Relaxed structures: Cs2NaInF6

In Cs2NaInF6, every Na atom was replaced by Rb or Ag. Each began in the structure of Cs2NaInF6, and the atoms and the lattice relaxed within its symmetry.

Cs2NaInF6 (Fm-3m), relaxed in PW91 (SIESTA):
{"group": "Fm-3m", "cell": {"a": 9.033}, "sites": [["Cs", "8c", 0.25, 0.25, 0.25], ["F", "24e", 0, 0, 0.2358], ["In", "4a", 0, 0, 0], ["Na", "4b", 0, 0, 0.5]]}

Cs2RbInF6 (Fm-3m), unstable to distortion according to a learned potential, relaxed in PBEsol (Quantum ESPRESSO):
{"group": "Fm-3m", "cell": {"a": 9.419}, "sites": [["Cs", "8c", 0.25, 0.25, 0.25], ["F", "24e", 0, 0, 0.2206], ["In", "4a", 0, 0, 0], ["Rb", "4b", 0, 0, 0.5]]}

Cs2AgInF6 (Fm-3m), relaxed in PBE (GPAW):
{"group": "Fm-3m", "cell": {"a": 9.225}, "sites": [["Ag", "4b", 0, 0, 0.5], ["Cs", "8c", 0.25, 0.25, 0.25], ["F", "24e", 0, 0, 0.2291], ["In", "4a", 0, 0, 0]]}

Cs2AgInF6 (Fm-3m), relaxed in PW91 (SIESTA):
{"group": "Fm-3m", "cell": {"a": 9.198}, "sites": [["Ag", "4b", 0, 0, 0.5], ["Cs", "8c", 0.25, 0.25, 0.25], ["F", "24e", 0, 0, 0.2311], ["In", "4a", 0, 0, 0]]}

Cs2AgInF6 (Fm-3m), held on the lattice of Cs2NaInF6, relaxed in PBEsol (Quantum ESPRESSO):
{"group": "Fm-3m", "cell": {"a": 8.869}, "sites": [["Ag", "4b", 0, 0, 0.5], ["Cs", "8c", 0.25, 0.25, 0.25], ["F", "24e", 0, 0, 0.2333], ["In", "4a", 0, 0, 0]]}

Cs2AgInF6 (Fm-3m), held on the lattice of Cs2NaInF6, relaxed in PBE (GPAW):
{"group": "Fm-3m", "cell": {"a": 9.056}, "sites": [["Ag", "4b", 0, 0, 0.5], ["Cs", "8c", 0.25, 0.25, 0.25], ["F", "24e", 0, 0, 0.2316], ["In", "4a", 0, 0, 0]]}
